Computed properties of Pb2InNbO6 (P4/mmm)

The starting structure is that of PbZrO3 (Pm-3m), with Zr replaced by equal parts of In and Nb in one ordered arrangement.

The geometry is from PBE (VASP, 520 eV cutoff) under symmetry constraints. Single-point runs followed with the hybrid HSE06@PBE (GPAW) and r2SCAN (VASP). Values from the machine-learned potential MACE-MPA-0 follow a separate relaxation.

Computing times, on virtual CPUs of a shared server
Method | k-points | One run
PBE (VASP) | 6×6×3 | not given
r2SCAN (VASP) | 6×6×3 | not given
HSE06@PBE (GPAW) | 3×3×2 | 2.7 min on 2 CPUs
MACE-MPA-0 | n/a | under 1 s on 1 CPU
One run is the wall time to compute the 10-atom cell from scratch, at fixed geometry with those k-points, plus any analysis of its bands, orbitals and charges, which differs between methods.

A machine-learned potential finds that this structure, once disturbed, distorts and gains at least 76 meV per atom. The HSE06@PBE k-mesh misses a band edge, which was reached by a step of 0.64 eV along the PBE bands. Spin-orbit coupling is left out of the properties listed below, though the crystal holds Pb.

Method | Band gap (eV) | Formation energy (eV/atom) | Volume per atom (Å³)
PBE | 1.05 | −1.730 | 14.24
HSE06@PBE | 2.92 | n/a | n/a
MACE-MPA-0 | n/a | −1.837 | 14.41
r2SCAN | 1.31 | n/a | n/a

In PBE the gap is indirect; the valence edge is mainly O p; the conduction edge is mainly Nb d.

At 0 K, MACE-MPA-0 finds it unstable, with imaginary vibration at the zone centre (down to 224i cm⁻¹).

Tetragonal, P4/mmm (No. 123), with a = 4.132 Å, c = 8.339 Å
O 2g (0, 0, 0.266), 2f (0, 1/2, 0), 2e (0, 1/2, 1/2)
Nb 1b (0, 0, 1/2)
In 1a (0, 0, 0)
Pb 2h (1/2, 1/2, 0.224)

Nb has 6 O at 1.95 to 2.07 Å; In has 6 O at 2.07 to 2.22 Å.